Relaxed structures: Rb2SnCl6

One point defect at a time was put into Rb2SnCl6: Rb vacancy; Sn vacancy; Cl-on-Sn antisite. The perfect cell has 36 atoms. Its lattice was held, and the atoms relaxed.

A neutral Rb vacancy in Rb2SnCl6 (Fm-3m), 36-atom cell, spin-polarized, relaxed in PBEsol (VASP):
{"group": "P-43m", "cell": {"a": 10.089}, "sites": [["Cl", "12i", 0.0089, 0.2546, 0.7454], ["Cl", "12i", 0.2522, 0.2522, 0.5066], ["Rb", "1b", 0.5, 0.5, 0.5], ["Rb", "3c", 0, 0.5, 0.5], ["Rb", "3d", 0, 0, 0.5], ["Sn", "4e", 0.2496, 0.2496, 0.7504]]}

A neutral Sn vacancy in Rb2SnCl6 (Fm-3m), 36-atom cell, spin-polarized, relaxed in PBEsol (VASP) (doubtful: the run may have ended in a false, metastable or unconverged electronic or spin state):
{"group": "C2", "cell": {"a": 14.267, "b": 14.267, "c": 10.089, "beta": 90.0}, "sites": [["Cl", "4c", 0.003, 0.5013, 0.2423], ["Cl", "4c", 0.0058, 0.0214, 0.2537], ["Cl", "4c", 0.1108, 0.0542, 0.0533], ["Cl", "4c", 0.1196, 0.378, 0.9975], ["Cl", "4c", 0.1215, 0.6222, 0.9978], ["Cl", "4c", 0.1251, 0.6327, 0.4946], ["Cl", "4c", 0.1278, 0.3705, 0.4948], ["Cl", "4c", 0.1305, 0.8748, 0.5077], ["Cl", "4c", 0.1316, 0.129, 0.5093], ["Cl", "4c", 0.1331, 0.8815, 0.9917], ["Cl", "4c", 0.2482, 0.2455, 0.2575], ["Cl", "4c", 0.2491, 0.7567, 0.2574], ["Rb", "4c", 0.0011, 0.2551, 0.2605], ["Rb", "4c", 0.0041, 0.7735, 0.2371], ["Rb", "4c", 0.2363, 0.4984, 0.7295], ["Rb", "4c", 0.2497, 0.4995, 0.245], ["Sn", "2a", 0, 0.5008, 0], ["Sn", "4c", 0.2484, 0.7502, 0.5001]]}

A neutral Cl-on-Sn antisite in Rb2SnCl6 (Fm-3m), 36-atom cell, spin-polarized, relaxed in PBEsol (VASP):
{"group": "P4/mmm", "cell": {"a": 10.089, "c": 10.089}, "sites": [["Cl", "1c", 0.5, 0.5, 0], ["Cl", "2g", 0, 0, 0.2415], ["Cl", "2h", 0.5, 0.5, 0.2739], ["Cl", "4i", 0, 0.5, 0.256], ["Cl", "4l", 0, 0.2433, 0], ["Cl", "4m", 0, 0.2577, 0.5], ["Cl", "4n", 0.2737, 0.5, 0], ["Cl", "4o", 0.2409, 0.5, 0.5], ["Rb", "8r", 0.2546, 0.2546, 0.2539], ["Sn", "1a", 0, 0, 0], ["Sn", "2e", 0, 0.5, 0.5]]}
